Relaxed structures: Mo4SSe7

In Mo4SSe7, one Se atom in 14 (site 5 of 7) was replaced by Cl or Sb. All runs used one cell of 24 atoms, in which the atoms and the lattice relaxed.

Mo4SSe7 (Pm), relaxed in rev-vdW-DF2 (VASP):
{"group": "Pm", "cell": {"a": 5.688, "b": 3.285, "c": 12.95, "beta": 90.01}, "sites": [["Mo", "1a", 0.3332, 0, 0.2508], ["Mo", "1a", 0.6631, 0, 0.7467], ["Mo", "1b", 0.17, 0.5, 0.7467], ["Mo", "1b", 0.8336, 0.5, 0.2511], ["S", "1a", 0.3331, 0, 0.6295], ["Se", "1a", 0.3328, 0, 0.8785], ["Se", "1a", 0.6662, 0, 0.3809], ["Se", "1a", 0.667, 0, 0.121], ["Se", "1b", 0.1665, 0.5, 0.1209], ["Se", "1b", 0.1676, 0.5, 0.3811], ["Se", "1b", 0.8333, 0.5, 0.6169], ["Se", "1b", 0.8337, 0.5, 0.8759]]}

Cl substituting for Se (site 5 of 7) in Mo4SSe7 (Pm), 1 in 14, relaxed in rev-vdW-DF2 (VASP):
24
Lattice="-5.6713 3.2797 -0.0063 5.6713 3.2797 0.0063 -0.0171 3.2797 -12.8958" pbc="T T T"
Se 1.884 6.559 -11.376
Se -0.958 4.916 -11.31
Cl -3.794 6.559 -11.328
Se -0.958 8.203 -11.31
Mo 0.966 4.942 -9.637
Mo -1.936 6.559 -9.642
Mo 3.725 6.559 -9.629
Mo 0.966 8.177 -9.637
S 1.862 3.28 -8.119
S 1.849 6.559 -8.102
Se -0.949 4.934 -7.963
Se 4.722 4.905 -7.957
Se -1.894 3.28 -4.916
Se -4.723 4.921 -4.922
Se 0.949 4.919 -4.915
Se -1.896 6.559 -4.916
Mo -0.947 1.639 -3.231
Mo -3.783 3.28 -3.231
Mo 1.888 3.28 -3.221
Mo -0.947 4.92 -3.231
Se 0.942 1.638 -1.538
Se -1.894 3.28 -1.544
Se 3.78 3.28 -1.537
Se 0.942 4.922 -1.538

Sb substituting for Se (site 5 of 7) in Mo4SSe7 (Pm), 1 in 14, spin-polarized, relaxed in rev-vdW-DF2 (VASP):
24
Lattice="-5.6993 3.291 -0.0004 5.6993 3.291 0.0004 -0.0013 3.291 -13.0403" pbc="T T T"
Sb -3.803 6.582 -11.717
Se 1.899 6.582 -11.39
Se -0.951 4.934 -11.348
Se -0.951 8.23 -11.348
Mo 0.975 4.932 -9.664
Mo -1.93 6.582 -9.663
Mo 3.773 6.582 -9.687
Mo 0.975 8.232 -9.664
S 1.896 3.291 -8.172
S 1.904 6.582 -8.165
Se -0.949 4.932 -7.999
Se 4.75 4.941 -7.999
Se -1.908 3.291 -4.983
Se -4.744 4.934 -4.988
Se 0.955 4.939 -4.988
Se -1.904 6.582 -4.99
Mo -0.951 1.643 -3.312
Mo -3.801 3.291 -3.295
Mo 1.901 3.291 -3.307
Mo -0.951 4.939 -3.312
Se 0.944 1.653 -1.625
Se -1.89 3.291 -1.626
Se 3.801 3.291 -1.619
Se 0.944 4.929 -1.625
